Relaxed structures: As

In a sheet of pure As, every As atom was replaced by P, Ga or Sb. Each began in the structure of As, and the atoms and the in-plane lattice relaxed within its symmetry.

A sheet of As, relaxed in PBEsol (VASP):
4
Lattice="3.6968 0 0 0 4.4439 0 0 0 15.4533" pbc="T T F"
As 0 0.269 6.528
As 1.848 1.953 6.528
As 1.848 2.491 8.926
As 0 4.175 8.926

A sheet of As, relaxed in r2SCAN (VASP) (doubtful: it relaxed to a cell whose proportions differ from the given one's by over 8%):
4
Lattice="3.625 0 0 0 4.8254 0 0 0 15.4533" pbc="T T F"
As 0 0.368 6.547
As 1.812 2.045 6.547
As 1.812 2.78 8.906
As 0 4.458 8.906

A sheet of P, relaxed in PBEsol (VASP):
4
Lattice="3.2835 0 0 0 4.4361 0 0 0 15.1998" pbc="T T F"
P 0 0.367 6.543
P 1.642 1.851 6.543
P 1.642 2.585 8.657
P 0 4.069 8.657

A sheet of Ga, unstable to distortion according to a learned potential, relaxed in PBEsol (VASP):
4
Lattice="2.8435 0 0 0 4.5709 0 0 0 15.4746" pbc="T T F"
Ga 0 0 6.428
Ga 1.422 2.285 6.428
Ga 0 0 9.047
Ga 1.422 2.285 9.047

A sheet of Ga, unstable to distortion according to a learned potential, relaxed in LDA (GPAW):
4
Lattice="2.8284 0 0 0 4.5437 0 0 0 15.4746" pbc="T T F"
Ga 0 0 6.434
Ga 1.414 2.272 6.434
Ga 0 0 9.04
Ga 1.414 2.272 9.04

A sheet of Ga, unstable to distortion according to a learned potential, relaxed in r2SCAN (VASP):
4
Lattice="2.8591 0 0 0 4.5777 0 0 0 15.4746" pbc="T T F"
Ga 0 0 6.429
Ga 1.43 2.289 6.429
Ga 0 0 9.046
Ga 1.43 2.289 9.046

A sheet of Sb, relaxed in PBEsol (VASP):
4
Lattice="4.347 0 0 0 4.6857 0 0 0 15.786" pbc="T T F"
Sb 0 0.2 6.497
Sb 2.173 2.143 6.497
Sb 2.173 2.543 9.289
Sb 0 4.486 9.289

A sheet of Sb, relaxed in LDA (GPAW):
4
Lattice="4.2493 0 0 0 4.6341 0 0 0 15.786" pbc="T T F"
Sb 0 0.192 6.502
Sb 2.125 2.125 6.502
Sb 2.125 2.509 9.284
Sb 0 4.442 9.284

A sheet of Sb, relaxed in r2SCAN (VASP) (doubtful: it relaxed to a cell whose proportions differ from the given one's by over 8%):
4
Lattice="4.2254 0 0 0 5.1998 0 0 0 15.786" pbc="T T F"
Sb 0 0.317 6.505
Sb 2.113 2.283 6.505
Sb 2.113 2.917 9.281
Sb 0 4.883 9.281
